Orthorhombic Sn6Si3Ge from first principles

Sn6Si3Ge was derived from Sn3Si2 (Imma; itself made from Sn by substitution) by replacing 25% of the Si by Ge in an ordered pattern.

The DFT code relaxed the cell in r2SCAN, with the DFT code's soft PAW datasets, plane waves to 500 eV, Gaussian smearing of 0.1 eV. A copy was also relaxed with PBEsol and the machine-learned potential PET-OMAD-S.

Computing times, on virtual CPUs of a shared AMD EPYC server
Method | k-points | One run
r2SCAN | 7×7×7 | 3.2 min on 1 CPU
PBEsol | 7×7×7 | 2 min on 1 CPU
r2SCAN (second run) | 7×7×7 | 1.8 min on 1 CPU
HSE06 | 7×7×7 | 2.8 min on 16 CPUs
PET-OMAD-S | n/a | under 1 s on 1 CPU
One run is the wall time to compute the 10-atom cell from scratch, at fixed geometry with those k-points, plus any analysis of its bands, orbitals and charges, which differs between methods.

The hardness isn't simulated, but is estimated as 0.151 times the shear modulus, by Teter's empirical rule. In tests on known covalent crystals, that was typically within 20% of the measured hardness, and at times 50% off. It leaves out the hardening of real samples by alloying, dopants and other defects.

data_Sn6Si3Ge
_symmetry_space_group_name_H-M 'Imm2'
_symmetry_Int_Tables_number 44
_cell_length_a 4.302
_cell_length_b 4.347
_cell_length_c 30.94
_cell_angle_alpha 90
_cell_angle_beta 90
_cell_angle_gamma 90
loop_
_atom_site_label
_atom_site_fract_x
_atom_site_fract_y
_atom_site_fract_z
Ge1 0 0 0.3667
Si1 0.5 0 0.325
Si2 0 0 0.1731
Si3 0.5 0 0.1333
Sn1 0 0 0.973
Sn2 0 0.5 0.4162
Sn3 0 0 0.7777
Sn4 0 0.5 0.2206
Sn5 0 0 0.5857
Sn6 0 0.5 0.0287

At 0 K, PBEsol finds no imaginary vibration at the zone centre. In r2SCAN it is unstable against its elements.

Method | Formation energy (eV/atom) | Volume per atom (Å³) | Bulk modulus (GPa) | Vickers hardness estimate (GPa)
r2SCAN | 0.138 | 28.93 | 56 | 5.2
PBEsol | 0.124 | 28.62 | 54 | 4.3
PET-OMAD-S | 0.110 | 28.52 | 52 | 3.2

It has no band gap in r2SCAN.